Crystal record: HgAlTeI (P3m1)

The starting structure is a calculated one from the Alexandria database (agm005208845).

VASP relaxed the cell in HSE06, with PBE PAW potentials (Al, Te_GW, I_GW, Hg), a 450 eV cutoff, Gaussian smearing of 0.02 eV, 25% exact exchange screened at 0.2 1/Å, and energies, forces and stresses corrected to twice the k-points along each axis by r2SCAN's change. A copy was also relaxed with r2SCAN (VASP) and the machine-learned potential SevenNet-0.

Computing times, on virtual CPUs of a shared Intel Xeon server
Method | k-points | One run
HSE06 (VASP) | 7×7×3 | not given
r2SCAN (VASP) | 8×8×3 | not given
rSCAN (GPAW) | 8×8×3 | 3.4 min on 2 CPUs
DD-RSH-CAM (VASP) | 4×4×2 | not given
SevenNet-0 | n/a | under 1 s on 1 CPU
One run is the wall time to compute the 4-atom cell from scratch, at fixed geometry with those k-points, plus any analysis of its bands, orbitals and charges, which differs between methods. One run of DD-RSH-CAM (VASP) leaves out the run for its permittivity. Semilocal runs correct the energies, forces and stresses of HSE06 (VASP) for a coarse k-mesh, and a single run's time leaves them out.

Spin-orbit coupling is left out of the properties listed below, though the crystal holds Hg, I and Te. The formation energy's elemental references include the I2 molecule.

{"space_group": "P3m1 (No. 156)", "abc_angstrom": [4.153, 4.153, 10.694], "angles": [90, 90, 120], "sites": [["Al", "1a", 0, 0, 0.5707], ["Te", "1c", 0.6667, 0.3333, 0.6825], ["I", "1a", 0, 0, 0.3405], ["Hg", "1b", 0.3333, 0.6667, 0.0203]]}

At 0 K, PBEsol in the program VASP finds a vibration that is very soft or unstable, though PBEsol in the program GPAW finds no imaginary vibration at the zone centre.

Property | Method and value
Band gap (eV) | HSE06 gives 2.66, r2SCAN gives 2.22
Formation energy (eV/atom) | HSE06 gives −0.513, r2SCAN gives −0.511, SevenNet-0 gives −0.448
Volume per atom (Å³) | HSE06 gives 39.93, r2SCAN gives 37.50, SevenNet-0 gives 45.45
Harmonic-mean electron mass (m_e) | r2SCAN gives 0.318
Harmonic-mean hole mass (m_e) | r2SCAN gives 0.87

In HSE06 the gap is indirect; the valence edge is mainly I p. BEEF-vdW in the program VASP disagrees on the harmonic-mean electron mass, giving 0.212 m_e.